Relaxed structures: CuZnS2

The amount of In in CuZnS2 was varied, by putting it in place of one Zn atom in cells of 32 and 16 atoms. In each cell the atoms and the lattice relaxed.

In substituting for Zn in CuZnS2 (P-4m2), 12.5% In, relaxed in PBE (GPAW):
{"group": "I-42m", "cell": {"a": 10.664, "c": 10.9}, "sites": [["Cu", "16j", 0.0024, 0.2532, 0.7476], ["In", "2a", 0, 0, 0], ["S", "8i", 0.1242, 0.1242, 0.629], ["S", "8i", 0.1323, 0.1323, 0.1356], ["S", "16j", 0.1247, 0.3751, 0.8723], ["Zn", "2b", 0, 0, 0.5], ["Zn", "4c", 0, 0.5, 0], ["Zn", "8i", 0.2463, 0.2463, 0.4981]]}

In substituting for Zn in CuZnS2 (P-4m2), 25% In, relaxed in PBE (GPAW):
{"group": "I-4m2", "cell": {"a": 7.589, "c": 10.968}, "sites": [["Cu", "8h", 0.2447, 0.2553, 0.25], ["In", "2a", 0, 0, 0], ["S", "8i", 0, 0.2502, 0.3724], ["S", "8i", 0, 0.2616, 0.8652], ["Zn", "2b", 0, 0, 0.5], ["Zn", "4f", 0, 0.5, 0.0032]]}
